Relaxed structures: MgZnO2

One point defect at a time was put into MgZnO2: Mg vacancy; Zn vacancy; Mg interstitial. The perfect cell has 36 atoms. Its lattice was held, and the atoms relaxed.

A neutral Mg vacancy in MgZnO2 (P3m1), 36-atom cell, spin-polarized, relaxed in PBEsol (VASP):
{"group": "R3m", "cell": {"a": 9.802, "c": 15.388}, "sites": [["Mg", "3a", 0, 0, 0.2807], ["Mg", "3a", 0, 0, 0.9502], ["Mg", "18c", 0.0006, 0.3348, 0.945], ["O", "3a", 0, 0, 0.1499], ["O", "3a", 0, 0, 0.4673], ["O", "3a", 0, 0, 0.8209], ["O", "9b", 0.0889, 0.5444, 0.3206], ["O", "9b", 0.1094, 0.5547, 0.6487], ["O", "9b", 0.1109, 0.5554, 0.9806], ["O", "18c", 0.0011, 0.3341, 0.4827], ["Zn", "9b", 0.1084, 0.2167, 0.7754], ["Zn", "9b", 0.1102, 0.5551, 0.7765], ["Zn", "9b", 0.1105, 0.5553, 0.1103]]}

A neutral Zn vacancy in MgZnO2 (P3m1), 36-atom cell, spin-polarized, relaxed in PBEsol (VASP):
{"group": "R3m", "cell": {"a": 9.802, "c": 15.388}, "sites": [["Mg", "9b", 0.2199, 0.4398, 0.3886], ["Mg", "9b", 0.2204, 0.1102, 0.0548], ["Mg", "9b", 0.2204, 0.1102, 0.3963], ["O", "3a", 0, 0, 0.094], ["O", "3a", 0, 0, 0.4367], ["O", "3a", 0, 0, 0.7188], ["O", "9b", 0.2118, 0.4235, 0.5949], ["O", "9b", 0.2165, 0.4331, 0.2567], ["O", "9b", 0.2198, 0.1099, 0.265], ["O", "18c", 0.002, 0.3341, 0.7597], ["Zn", "3a", 0, 0, 0.2219], ["Zn", "3a", 0, 0, 0.5711], ["Zn", "18c", 0.0013, 0.3393, 0.5545]]}

A neutral Mg interstitial in MgZnO2 (P3m1), 36-atom cell, relaxed in PBEsol (VASP):
37
Lattice="-4.901 2.8296 -5.1293 -4.901 -2.8296 5.1293 0 5.6592 5.1293" pbc="T T T"
Mg -4.851 4.658 -2.9
Mg -6.46 1.848 -2.49
Mg -3.164 2.065 -2.235
O -4.881 4.554 -0.976
O -6.543 1.904 -0.506
Zn -4.726 6.537 -0.502
O -3.128 1.986 -0.29
Zn -8.152 0.865 -0.135
Zn -4.859 0.93 -0.074
Zn -1.514 0.863 -0.053
Zn -6.43 3.81 -0.096
Zn -3.236 3.915 -0.067
Zn -3.725 5.795 1.388
O -1.576 0.832 1.897
O -8.114 0.86 1.854
O -4.85 0.919 1.938
O -6.442 3.756 1.881
O -3.308 3.856 2.121
Mg -8.091 4.707 2.246
Mg -4.844 -0.992 2.314
Mg -6.5 1.855 2.322
Mg -3.196 1.854 2.359
Mg -1.538 4.652 2.504
O -4.766 6.488 2.843
Mg -5.032 4.477 2.981
O -7.98 4.779 4.174
O -6.461 1.9 4.339
O -4.86 -0.986 4.37
O -3.191 1.876 4.405
O -1.505 4.664 4.442
Zn -4.852 0.922 4.888
O -4.903 4.556 4.909
Mg -6.639 3.714 5.133
Zn -3.11 3.726 5.086
O -4.863 0.925 6.934
O -3.133 3.779 7.042
O -6.65 3.734 7.161
